Relaxed structures: TiCo

In TiCo, one Ti atom in 16 was replaced by Sb or Au. All runs used one cell of 32 atoms, in which the atoms and the lattice relaxed.

Sb substituting for Ti in TiCo (Pm-3m), 1 in 16, spin-polarized, relaxed in r2SCAN:
{"group": "Fm-3m", "cell": {"a": 11.983}, "sites": [["Co", "32f", 0.1247, 0.1247, 0.3753], ["Co", "32f", 0.1276, 0.1276, 0.1276], ["Sb", "4a", 0, 0, 0], ["Ti", "4b", 0, 0, 0.5], ["Ti", "8c", 0.25, 0.25, 0.25], ["Ti", "24d", 0, 0.25, 0.25], ["Ti", "24e", 0, 0, 0.25]]}

Sb substituting for Ti in TiCo (Pm-3m), 1 in 16, spin-polarized, relaxed in PBEsol:
{"group": "Fm-3m", "cell": {"a": 11.802}, "sites": [["Co", "32f", 0.1245, 0.1245, 0.3755], ["Co", "32f", 0.1277, 0.1277, 0.1277], ["Sb", "4a", 0, 0, 0], ["Ti", "4b", 0, 0, 0.5], ["Ti", "8c", 0.25, 0.25, 0.25], ["Ti", "24d", 0, 0.25, 0.25], ["Ti", "24e", 0, 0, 0.2509]]}

Au substituting for Ti in TiCo (Pm-3m), 1 in 16, spin-polarized, relaxed in r2SCAN:
{"group": "Fm-3m", "cell": {"a": 11.946}, "sites": [["Au", "4a", 0, 0, 0], ["Co", "32f", 0.1239, 0.1239, 0.3761], ["Co", "32f", 0.1304, 0.1304, 0.1304], ["Ti", "4b", 0, 0, 0.5], ["Ti", "8c", 0.25, 0.25, 0.25], ["Ti", "24d", 0, 0.25, 0.25], ["Ti", "24e", 0, 0, 0.2434]]}

Au substituting for Ti in TiCo (Pm-3m), 1 in 16, spin-polarized, relaxed in PBEsol:
{"group": "Fm-3m", "cell": {"a": 11.756}, "sites": [["Au", "4a", 0, 0, 0], ["Co", "32f", 0.1225, 0.1225, 0.3775], ["Co", "32f", 0.1326, 0.1326, 0.1326], ["Ti", "4b", 0, 0, 0.5], ["Ti", "8c", 0.25, 0.25, 0.25], ["Ti", "24d", 0, 0.25, 0.25], ["Ti", "24e", 0, 0, 0.2415]]}
